Crystal record: Y3Pt4Ge4 (Immm)

The starting structure is a calculated one from the Alexandria database (agm002279188).

How was it computed?
Structure relaxed by r2SCAN in our DFT code. Relaxed separately: PBEsol (our DFT code), the machine-learned potential PET-OMat-S and the hybrid HSE06 (our DFT code).

Computing times, on virtual CPUs of a shared AMD EPYC server
Method | k-points | One run
r2SCAN (our DFT code) | 7×7×7 | 2 min on 1 CPU
r2SCAN (VASP) | 7×7×7 | not given
PBEsol (our DFT code) | 7×7×7 | 2.3 min on 1 CPU
OFR2 (VASP) | 7×7×7 | not given
r2SCAN+SOC (our DFT code) | 7×7×7 | 1.9 min on 4 CPUs
HSE06 (our DFT code) | 7×7×7 | 51 s on 16 CPUs
PET-OMat-S | n/a | under 1 s on 1 CPU
One run is the wall time to compute the 11-atom cell from scratch, at fixed geometry with those k-points, plus any analysis of its bands, orbitals and charges, which differs between methods.

HSE06 tends to make a metal's bands too wide and its moments too large, so a GGA is often nearer to measurement. The density of states is a broadened average over interpolated bands, and can be 20% or more from the value at the Fermi level itself.

Where are the atoms?
The crystal is orthorhombic (Immm). Its primitive cell in JSON:
{"lattice_angstrom": [[-4.1789, 0.0, 0.0], [0.0, -7.0803, 0.0], [-2.0894, -3.5402, 6.9096]], "species": ["Ge", "Ge", "Ge", "Ge", "Y", "Y", "Y", "Pt", "Pt", "Pt", "Pt"], "fractional": [[0.5, 0.3131, 0.0], [0.5, 0.6869, 0.0], [0.7797, 0.7797, 0.4405], [0.2203, 0.2203, 0.5595], [0.0, 0.0, 0.0], [0.1254, 0.6254, 0.7491], [0.8746, 0.3746, 0.2509], [0.6734, 0.3753, 0.6532], [0.3266, 0.6247, 0.3468], [0.6734, 0.9715, 0.6532], [0.3266, 0.0285, 0.3468]]}

What is known of its stability?
At 0 K, PBEsol finds no imaginary vibration at the zone centre.

What does the calculation predict?
Method | Formation energy (eV/atom) | Bulk modulus (GPa) | Density of states within 0.4 eV of E_F (states/eV per atom) | Shear modulus (GPa)
r2SCAN | −1.071 | n/a | 0.36 | n/a
PBEsol | −1.039 | 146 | 0.40 | 75
PET-OMat-S | −0.994 | 126 | n/a | 58
HSE06 | −1.161 | n/a | 0.26 | n/a